Relaxed structures: HfSnS2Se2

Biaxial strain was applied to HfSnS2Se2 in the (0001) plane. Positive strain is tensile. Indices refer to the conventional cell of the ordered crystal (P3m1). The atoms and the rest of the lattice relaxed, so that the only stress is the imposed one.

HfSnS2Se2 (P3m1), -1% biaxial strain in the (0001) plane, relaxed in rev-vdW-DF2 (VASP):
{"group": "P3m1", "cell": {"a": 3.677, "c": 12.2}, "sites": [["Hf", "1b", "1/3", "2/3", 0.3735], ["S", "1a", 0, 0, 0.9983], ["S", "1b", "1/3", "2/3", 0.7544], ["Se", "1a", 0, 0, 0.5053], ["Se", "1c", "2/3", "1/3", 0.2422], ["Sn", "1c", "2/3", "1/3", 0.8762]]}

HfSnS2Se2 (P3m1), +1% biaxial strain in the (0001) plane, relaxed in rev-vdW-DF2 (VASP):
{"group": "P3m1", "cell": {"a": 3.751, "c": 12.05}, "sites": [["Hf", "1b", "1/3", "2/3", 0.3737], ["S", "1a", 0, 0, 0.9976], ["S", "1b", "1/3", "2/3", 0.7549], ["Se", "1a", 0, 0, 0.5044], ["Se", "1c", "2/3", "1/3", 0.2434], ["Sn", "1c", "2/3", "1/3", 0.8761]]}

HfSnS2Se2 (P3m1), +2% biaxial strain in the (0001) plane, relaxed in rev-vdW-DF2 (VASP):
{"group": "P3m1", "cell": {"a": 3.788, "c": 11.97}, "sites": [["Hf", "1b", "1/3", "2/3", 0.3737], ["S", "1a", 0, 0, 0.9972], ["S", "1b", "1/3", "2/3", 0.7551], ["Se", "1a", 0, 0, 0.504], ["Se", "1c", "2/3", "1/3", 0.244], ["Sn", "1c", "2/3", "1/3", 0.876]]}

HfSnS2Se2 (P3m1), +2% biaxial strain in the (0001) plane, other dimensions held, relaxed in rev-vdW-DF2 (VASP):
{"group": "P3m1", "cell": {"a": 3.788, "c": 12.124}, "sites": [["Hf", "1b", "1/3", "2/3", 0.3737], ["S", "1a", 0, 0, 0.9959], ["S", "1b", "1/3", "2/3", 0.7565], ["Se", "1a", 0, 0, 0.5024], ["Se", "1c", "2/3", "1/3", 0.2453], ["Sn", "1c", "2/3", "1/3", 0.8761]]}
